Relaxed structures: FePCl

The amount of S in FePCl was varied, by putting it in place of one Cl atom in cells of 24 and 12 atoms. In each cell the atoms and the lattice relaxed.

S substituting for Cl in FePCl (Pmn21), 12.5% S, spin-polarized, relaxed in PBE (VASP):
24
Lattice="0 5.0162 5.4709 0 -5.0419 5.4951 6.5502 -5.0291 0.0121" pbc="T T T"
P 6.535 -4.996 1.906
Fe 1.638 1.125 2.746
Fe 4.899 -3.97 2.806
Cl 0.008 -2.343 3.516
Cl 3.267 -2.343 3.516
Cl 0.018 2.742 3.505
P 1.638 0.029 4.599
P 4.947 -5.079 4.675
P 4.879 -0.05 4.662
P 1.638 -4.807 4.808
Fe 0.001 3.95 5.532
Fe 3.274 -6.108 5.556
Fe 0.15 -1.197 5.551
Fe 3.125 -1.197 5.551
S 1.638 -2.879 6.197
Cl 1.638 2.34 6.241
Cl 4.878 -7.755 6.284
Cl 4.947 -2.726 6.272
P 3.29 -5.009 7.389
P 0.055 -0.062 7.426
P 3.221 -0.062 7.426
Fe 1.638 1.111 8.247
Fe 4.926 -3.983 8.289
Cl 3.257 -2.3 9

S substituting for Cl in FePCl (Pmn21), 25% S, spin-polarized, relaxed in PBE (VASP):
12
Lattice="-3.2659 4.9032 -0.0248 -3.2659 -4.9032 0.0248 -3.2659 -0.0256 5.513" pbc="T T T"
Fe -3.123 -1.149 0.081
Fe -3.409 3.754 0.056
S -4.899 2.073 0.688
Cl -4.899 -2.618 0.786
P -6.588 -0.053 1.95
P -3.21 -0.053 1.95
Fe -4.899 1.048 2.734
Fe -4.899 -3.798 2.814
Cl -6.549 -2.23 3.525
Cl -6.515 2.673 3.5
P -4.899 0.039 4.635
P -8.165 0.185 4.847
